Relaxed structures: Mn2GeSe4

A uniaxial stress strained Mn2GeSe4 along [001]. Positive strain is tensile. Indices refer to the conventional cell of the ordered crystal (I-42m). The atoms and the rest of the lattice relaxed, so that the only stress is the imposed one.

Mn2GeSe4 (I-42m), spin-polarized, relaxed in r2SCAN (our DFT code) (doubtful: it relaxed to a cell whose proportions differ from the given one's by over 8%):
{"group": "I-42m", "cell": {"a": 5.902, "c": 10.599}, "sites": [["Ge", "2a", 0, 0, 0], ["Mn", "4d", 0, 0.5, 0.25], ["Se", "8i", 0.2431, 0.2431, 0.884]]}

Mn2GeSe4 (I-42m), -0.8% uniaxial strain along [001], spin-polarized, relaxed in PBEsol (VASP):
{"group": "I-42m", "cell": {"a": 5.546, "c": 10.903}, "sites": [["Ge", "2a", 0, 0, 0], ["Mn", "4d", 0, 0.5, 0.25], ["Se", "8i", 0.2408, 0.2408, 0.3839]]}

Mn2GeSe4 (I-42m), -0.8% uniaxial strain along [001], spin-polarized, relaxed in r2SCAN (our DFT code) (doubtful: it relaxed to a cell whose proportions differ from the given one's by over 8%):
{"group": "I-42m", "cell": {"a": 5.926, "c": 10.514}, "sites": [["Ge", "2a", 0, 0, 0], ["Mn", "4d", 0, 0.5, 0.25], ["Se", "8i", 0.2425, 0.2425, 0.884]]}

Mn2GeSe4 (I-42m), -1.6% uniaxial strain along [001], spin-polarized, relaxed in PBEsol (VASP):
{"group": "I-42m", "cell": {"a": 5.575, "c": 10.815}, "sites": [["Ge", "2a", 0, 0, 0], ["Mn", "4d", 0, 0.5, 0.25], ["Se", "8i", 0.2416, 0.2416, 0.3838]]}

Mn2GeSe4 (I-42m), -1.6% uniaxial strain along [001], spin-polarized, relaxed in r2SCAN (our DFT code) (doubtful: it relaxed to a cell whose proportions differ from the given one's by over 8%):
{"group": "I-42m", "cell": {"a": 5.95, "c": 10.429}, "sites": [["Ge", "2a", 0, 0, 0], ["Mn", "4d", 0, 0.5, 0.25], ["Se", "8i", 0.242, 0.242, 0.8839]]}

Mn2GeSe4 (I-42m), -2.4% uniaxial strain along [001], spin-polarized, relaxed in PBEsol (VASP):
{"group": "I-42m", "cell": {"a": 5.602, "c": 10.727}, "sites": [["Ge", "2a", 0, 0, 0], ["Mn", "4d", 0, 0.5, 0.25], ["Se", "8i", 0.2424, 0.2424, 0.3837]]}

Mn2GeSe4 (I-42m), -2.4% uniaxial strain along [001], spin-polarized, relaxed in r2SCAN (our DFT code) (doubtful: it relaxed to a cell whose proportions differ from the given one's by over 8%):
{"group": "I-42m", "cell": {"a": 5.974, "c": 10.344}, "sites": [["Ge", "2a", 0, 0, 0], ["Mn", "4d", 0, 0.5, 0.25], ["Se", "8i", 0.2415, 0.2415, 0.8837]]}

Mn2GeSe4 (I-42m), -2.4% uniaxial strain along [001], other dimensions held, spin-polarized, relaxed in PBEsol (VASP):
{"group": "I-42m", "cell": {"a": 5.518, "c": 10.727}, "sites": [["Ge", "2a", 0, 0, 0], ["Mn", "4d", 0, 0.5, 0.25], ["Se", "8i", 0.2378, 0.2378, 0.3849]]}

Mn2GeSe4 (I-42m), -2.4% uniaxial strain along [001], other dimensions held, spin-polarized, relaxed in r2SCAN (our DFT code) (doubtful: it relaxed to a cell whose proportions differ from the given one's by over 8%):
{"group": "I-42m", "cell": {"a": 5.902, "c": 10.344}, "sites": [["Ge", "2a", 0, 0, 0], ["Mn", "4d", 0, 0.5, 0.25], ["Se", "8i", 0.2449, 0.2449, 0.885]]}
